Relaxed structures: In5Ga3N4As4

In In5Ga3N4As4, every In atom was replaced by Al or Sb. Each began in the structure of In5Ga3N4As4, and the atoms and the lattice relaxed within its symmetry.

Al5Ga3N4As4 (R3m), relaxed in PBEsol (VASP):
{"group": "R3m", "cell": {"a": 3.525, "c": 71.736}, "sites": [["Al", "3a", 0, 0, 0.0064], ["Al", "3a", 0, 0, 0.2566], ["Al", "3a", 0, 0, 0.3732], ["Al", "3a", 0, 0, 0.4906], ["Al", "3a", 0, 0, 0.6396], ["As", "3a", 0, 0, 0.29], ["As", "3a", 0, 0, 0.525], ["As", "3a", 0, 0, 0.7745], ["As", "3a", 0, 0, 0.9073], ["Ga", "3a", 0, 0, 0.1236], ["Ga", "3a", 0, 0, 0.7402], ["Ga", "3a", 0, 0, 0.874], ["N", "3a", 0, 0, 0.0326], ["N", "3a", 0, 0, 0.1511], ["N", "3a", 0, 0, 0.3995], ["N", "3a", 0, 0, 0.6658]]}

Sb5Ga3N4As4 (R3m), unstable to distortion according to a learned potential, relaxed in PBEsol (VASP):
{"group": "R3m", "cell": {"a": 3.826, "c": 82.439}, "sites": [["As", "3a", 0, 0, 0.1094], ["As", "3a", 0, 0, 0.2225], ["As", "3a", 0, 0, 0.4844], ["As", "3a", 0, 0, 0.7147], ["Ga", "3a", 0, 0, 0.1399], ["Ga", "3a", 0, 0, 0.2522], ["Ga", "3a", 0, 0, 0.8782], ["N", "3a", 0, 0, 0.3157], ["N", "3a", 0, 0, 0.5912], ["N", "3a", 0, 0, 0.8538], ["N", "3a", 0, 0, 0.9531], ["Sb", "3a", 0, 0, 0.363], ["Sb", "3a", 0, 0, 0.5169], ["Sb", "3a", 0, 0, 0.6169], ["Sb", "3a", 0, 0, 0.7572], ["Sb", "3a", 0, 0, 0.9807]]}

Sb5Ga3N4As4 (R3m), held on the lattice of In5Ga3N4As4, relaxed in r2SCAN (VASP):
{"group": "R3m", "cell": {"a": 3.792, "c": 75.783}, "sites": [["As", "3a", 0, 0, 0.2889], ["As", "3a", 0, 0, 0.5174], ["As", "3a", 0, 0, 0.776], ["As", "3a", 0, 0, 0.8943], ["Ga", "3a", 0, 0, 0.1208], ["Ga", "3a", 0, 0, 0.7445], ["Ga", "3a", 0, 0, 0.8622], ["N", "3a", 0, 0, 0.0428], ["N", "3a", 0, 0, 0.1472], ["N", "3a", 0, 0, 0.4056], ["N", "3a", 0, 0, 0.6862], ["Sb", "3a", 0, 0, 0.013], ["Sb", "3a", 0, 0, 0.2479], ["Sb", "3a", 0, 0, 0.3781], ["Sb", "3a", 0, 0, 0.4831], ["Sb", "3a", 0, 0, 0.6419]]}

Sb5Ga3N4As4 (R3m), held on the lattice of In5Ga3N4As4, relaxed in PBEsol (VASP):
{"group": "R3m", "cell": {"a": 3.773, "c": 75.868}, "sites": [["As", "3a", 0, 0, 0.1048], ["As", "3a", 0, 0, 0.2244], ["As", "3a", 0, 0, 0.4823], ["As", "3a", 0, 0, 0.7109], ["Ga", "3a", 0, 0, 0.137], ["Ga", "3a", 0, 0, 0.2561], ["Ga", "3a", 0, 0, 0.8794], ["N", "3a", 0, 0, 0.314], ["N", "3a", 0, 0, 0.5949], ["N", "3a", 0, 0, 0.8531], ["N", "3a", 0, 0, 0.9577], ["Sb", "3a", 0, 0, 0.3576], ["Sb", "3a", 0, 0, 0.5167], ["Sb", "3a", 0, 0, 0.6225], ["Sb", "3a", 0, 0, 0.7509], ["Sb", "3a", 0, 0, 0.9877]]}
